Relaxed structures: Ge3Si

In Ge3Si, one Si atom in 8 (site 2 of 2) was replaced by Al, Mn or As. All runs used one cell of 32 atoms, in which the atoms and the lattice relaxed.

Al substituting for Si (site 2 of 2) in Ge3Si (P3m1), 1 in 8, relaxed in PBEsol (GPAW):
{"group": "P3m1", "cell": {"a": 7.925, "c": 13.106}, "sites": [["Al", "1a", 0, 0, 0.7843], ["Ge", "1a", 0, 0, 0.2808], ["Ge", "1a", 0, 0, 0.4693], ["Ge", "1a", 0, 0, 0.9718], ["Ge", "1c", "2/3", "1/3", 0.2115], ["Ge", "1c", "2/3", "1/3", 0.5358], ["Ge", "1c", "2/3", "1/3", 0.7249], ["Ge", "3d", 0.0018, 0.5009, 0.9673], ["Ge", "3d", 0.1674, 0.3348, 0.2149], ["Ge", "3d", 0.1676, 0.3353, 0.7214], ["Ge", "3d", 0.168, 0.336, 0.534], ["Ge", "3d", 0.5007, 0.0014, 0.4678], ["Ge", "3d", 0.5008, 0.0016, 0.2804], ["Si", "1c", "2/3", "1/3", 0.0268], ["Si", "3d", 0.0044, 0.5022, 0.7815], ["Si", "3d", 0.1664, 0.3327, 0.031]]}

Mn substituting for Si (site 2 of 2) in Ge3Si (P3m1), 1 in 8, spin-polarized, relaxed in PBEsol (GPAW):
{"group": "P3m1", "cell": {"a": 7.928, "c": 13.057}, "sites": [["Ge", "1a", 0, 0, 0.2811], ["Ge", "1a", 0, 0, 0.47], ["Ge", "1a", 0, 0, 0.9668], ["Ge", "1c", "2/3", "1/3", 0.2133], ["Ge", "1c", "2/3", "1/3", 0.5343], ["Ge", "1c", "2/3", "1/3", 0.7239], ["Ge", "3d", 0.0004, 0.5002, 0.9676], ["Ge", "3d", 0.1661, 0.3323, 0.7247], ["Ge", "3d", 0.1666, 0.3331, 0.2138], ["Ge", "3d", 0.1674, 0.3348, 0.5354], ["Ge", "3d", 0.5001, 0.0001, 0.4685], ["Ge", "3d", 0.5001, 0.0002, 0.2799], ["Mn", "1a", 0, 0, 0.7817], ["Si", "1c", "2/3", "1/3", 0.028], ["Si", "3d", 0.0018, 0.5009, 0.7819], ["Si", "3d", 0.1664, 0.3328, 0.0285]]}

As substituting for Si (site 2 of 2) in Ge3Si (P3m1), 1 in 8, relaxed in PBEsol (GPAW):
{"group": "P3m1", "cell": {"a": 7.957, "c": 13.027}, "sites": [["As", "1a", 0, 0, 0.7822], ["Ge", "1a", 0, 0, 0.2798], ["Ge", "1a", 0, 0, 0.47], ["Ge", "1a", 0, 0, 0.9736], ["Ge", "1c", "2/3", "1/3", 0.2147], ["Ge", "1c", "2/3", "1/3", 0.5322], ["Ge", "1c", "2/3", "1/3", 0.722], ["Ge", "3d", 0, 0.5, 0.2785], ["Ge", "3d", 0.1664, 0.3328, 0.2144], ["Ge", "3d", 0.1673, 0.3345, 0.5325], ["Ge", "3d", 0.1733, 0.3467, 0.7218], ["Ge", "3d", 0.5002, 0.0003, 0.4682], ["Ge", "3d", 0.5004, 0.0008, 0.9697], ["Si", "1c", "2/3", "1/3", 0.0297], ["Si", "3d", 0.1674, 0.3348, 0.0287], ["Si", "3d", 0.5014, 0.0027, 0.7849]]}
